Trigonal CaLa2ZrO6 from first principles

The starting structure is a calculated one from the Alexandria database (agm002174626).

PBEsol: plane-wave DFT (our DFT code), gave the structure
HSE06: hybrid DFT (VASP), at the PBEsol geometry
MACE-MPA-0: machine-learned potential, relaxed for itself
r2SCAN: meta-GGA DFT (our DFT code), relaxed for itself

Computing times, on virtual CPUs of a shared AMD EPYC server
Method | k-points | One run
PBEsol (our DFT code) | 7×7×7 | 16 s on 1 CPU
r2SCAN (our DFT code) | 7×7×7 | 36 s on 1 CPU
HSE06 (VASP) | 6×6×6 | not given
HISS (our DFT code) | 7×7×7 | 2.4 min on 16 CPUs
RPA@r2SCAN (VASP) | n/a | not given
HSE06+BSE (VASP) | 5×5×5 | not given
MACE-MPA-0 | n/a | under 1 s on 1 CPU
One run is the wall time to compute the 10-atom cell from scratch, at fixed geometry with those k-points, plus any analysis of its bands, orbitals and charges, which differs between methods. HSE06 (VASP) takes its exact exchange from every second k-point along each axis. The time of a method with +BSE in its name includes its semilocal bands and screening, but not the run whose gap it borrows. The RPA's time for a cell covers about twenty starts of its program, on the primitive cell and several k-meshes, which count as one run.

Trigonal, R-3 (No. 148, hexagonal axes), with a = 5.955 Å, c = 14.310 Å
O 18f (0.0354, 0.4071, 0.2546)
Ca 3a (0, 0, 0)
Zr 3b (0, 0, 1/2)
La 6c (0, 0, 0.2686)

Ca has 6 O at 2.31 Å; La has 6 O at 2.33 to 2.65 Å; Zr has 6 O at 2.09 Å.

At 0 K, PBEsol finds no imaginary vibration at the zone centre. The RPA's numerical error is about 5 meV per atom in a crystal with a clear gap and 15 in one without, or at times three times that, so it doesn't resolve smaller differences. In RPA@r2SCAN (VASP), at the PBEsol geometry and so with some strain energy, this crystal's formation energy from the elements is −3.556 eV/atom.

Property | PBEsol | HSE06 | MACE-MPA-0 | r2SCAN
Band gap (eV) | 4.21 | 5.98 | n/a | 4.80
Formation energy (eV/atom) | −3.397 | n/a | −3.476 | −3.619
Volume per atom (Å³) | 14.65 | n/a | 15.45 | 14.87
Bulk modulus (GPa) | 100 | n/a | 85 | 103
Harmonic-mean hole mass (m_e) | 1.94 | n/a | n/a | 2.01
Shear modulus (GPa) | 56 | n/a | 52 | 58
Debye temperature from elasticity (K) | 423 | n/a | 412 | 430
Highest TO phonon at Γ (cm⁻¹) | 663 | n/a | 630 | 673

In PBEsol the gap is nearly direct; the valence edge is mainly O p; the conduction edge is mainly La f and Zr d.